Relaxed structures: TaSi2

One point defect at a time was put into TaSi2: Ta vacancy; C interstitial; H interstitial. The perfect cell has 27 atoms. Its lattice was held, and the atoms relaxed.

A neutral Ta vacancy in TaSi2 (P3112), 27-atom cell, relaxed in PBEsol (VASP):
{"group": "C2", "cell": {"a": 13.95, "b": 8.253, "c": 8.104, "beta": 124.02}, "sites": [["Si", "2a", 0, 0.3963, 0], ["Si", "2a", 0, 0.7169, 0], ["Si", "4c", 0.0275, 0.9773, 0.736], ["Si", "4c", 0.0319, 0.6377, 0.7307], ["Si", "4c", 0.135, 0.1342, 0.6038], ["Si", "4c", 0.1431, 0.4746, 0.6192], ["Si", "4c", 0.1641, 0.2131, 0.3311], ["Si", "4c", 0.1651, 0.8977, 0.3257], ["Si", "4c", 0.1839, 0.1327, 0.0487], ["Si", "4c", 0.1905, 0.4766, 0.0484], ["Ta", "4c", 0.0283, 0.3069, 0.7201], ["Ta", "4c", 0.1392, 0.8063, 0.6087], ["Ta", "4c", 0.1677, 0.5551, 0.3364], ["Ta", "4c", 0.1958, 0.8033, 0.0527]]}

A neutral C interstitial in TaSi2 (P3112), 27-atom cell, relaxed in PBEsol (VASP):
28
Lattice="4.7647 0 6.5554 -2.3824 4.1264 6.5554 -2.3824 -4.1264 6.5554" pbc="T T T"
C -1.206 2.117 3.995
Ta -1.179 -2.008 4.335
Si 1.191 -0.609 4.368
Si -1.026 0.469 4.586
Si 0.008 -1.296 6.567
Ta 2.38 0.062 6.555
Si 0.029 1.382 6.646
Si -2.41 2.829 6.645
Si -1.273 -3.431 8.739
Ta 1.184 -2.016 8.748
Si -1.128 -0.599 8.744
Si 3.62 -0.606 8.729
Si 1.143 0.689 8.744
Ta -1.185 2.112 8.781
Si 1.18 -3.419 10.901
Ta -1.327 -2.008 10.927
Si 1.151 -0.599 10.915
Si -1.143 0.701 10.935
Ta 1.312 2.106 10.931
Si -3.735 -0.36 11.143
Si 2.396 -2.747 13.046
Si -0.037 -1.252 13.032
Si 0.007 1.386 13.101
Ta 2.353 0.001 13.156
Ta -2.356 0.089 13.173
Ta 1.182 -2.02 15.112
Si -1.116 -0.598 15.3
Si 1.123 0.717 15.287

A neutral H interstitial in TaSi2 (P3112), 27-atom cell, relaxed in PBEsol (VASP):
28
Lattice="4.7647 0 6.5554 -2.3824 4.1264 6.5554 -2.3824 -4.1264 6.5554" pbc="T T T"
Ta -1.195 -2.082 4.364
Si 1.14 -0.667 4.366
Si -1.133 0.631 4.383
Si 0.018 -1.349 6.524
Ta -2.378 -0.019 6.561
Ta 2.382 -0.014 6.555
Si 0.005 1.306 6.551
Si -1.249 -3.495 8.728
Ta 1.19 -2.07 8.735
Si 3.625 -0.667 8.745
Si -1.014 -0.621 8.677
Si 1.171 0.665 8.745
Ta -1.187 2.045 8.747
H -2.382 -1.081 9.833
Si 1.211 -3.462 10.922
Ta -1.173 -2.077 10.914
Si 1.151 -0.664 10.926
Si -1.124 0.66 10.942
Ta 1.192 2.056 10.931
Si -3.751 -0.621 10.989
Si 2.378 -2.82 13.115
Si 0 -1.324 13.111
Ta -2.386 -0.019 13.105
Si 0 1.297 13.111
Si 2.365 2.778 13.142
Ta 1.173 -2.077 15.307
Si -1.151 -0.664 15.295
Si 1.124 0.66 15.28
